Relaxed structures: La2FeAlO6

Biaxial strain was applied to La2FeAlO6 in the (0001) plane. Positive strain is tensile. Indices refer to the conventional cell of the ordered crystal (R-3). On the cubic axes of the simpler crystal in which Al and Fe aren't told apart, (0001) is of the type {111}. The atoms and the rest of the lattice relaxed, so that the only stress is the imposed one.

La2FeAlO6 (R-3), -1.6% biaxial strain in the (0001) plane, spin-polarized, relaxed in PBEsol (VASP):
{"group": "R-3", "cell": {"a": 5.277, "c": 13.155}, "sites": [["Al", "3a", 0, 0, 0], ["Fe", "3b", 0, 0, 0.5], ["La", "6c", 0, 0, 0.2497], ["O", "18f", 0.0018, 0.4696, 0.7492]]}

La2FeAlO6 (R-3), -0.8% biaxial strain in the (0001) plane, spin-polarized, relaxed in PBEsol (VASP):
{"group": "R-3", "cell": {"a": 5.32, "c": 13.075}, "sites": [["Al", "3a", 0, 0, 0], ["Fe", "3b", 0, 0, 0.5], ["La", "6c", 0, 0, 0.25], ["O", "18f", 0.0022, 0.5369, 0.7493]]}

La2FeAlO6 (R-3), +1.6% biaxial strain in the (0001) plane, spin-polarized, relaxed in PBEsol (VASP) (doubtful: the cells may be in different spin or electronic states, so their differences needn't come from the stated change):
{"group": "R-3", "cell": {"a": 5.449, "c": 13.002}, "sites": [["Al", "3a", 0, 0, 0], ["Fe", "3b", 0, 0, 0.5], ["La", "6c", 0, 0, 0.2508], ["O", "18f", 0.006, 0.5524, 0.749]]}

La2FeAlO6 (R-3), +1.6% biaxial strain in the (0001) plane, other dimensions held, spin-polarized, relaxed in PBEsol (VASP):
{"group": "R-3", "cell": {"a": 5.449, "c": 12.996}, "sites": [["Al", "3a", 0, 0, 0], ["Fe", "3b", 0, 0, 0.5], ["La", "6c", 0, 0, 0.2507], ["O", "18f", 0.0028, 0.5481, 0.7496]]}
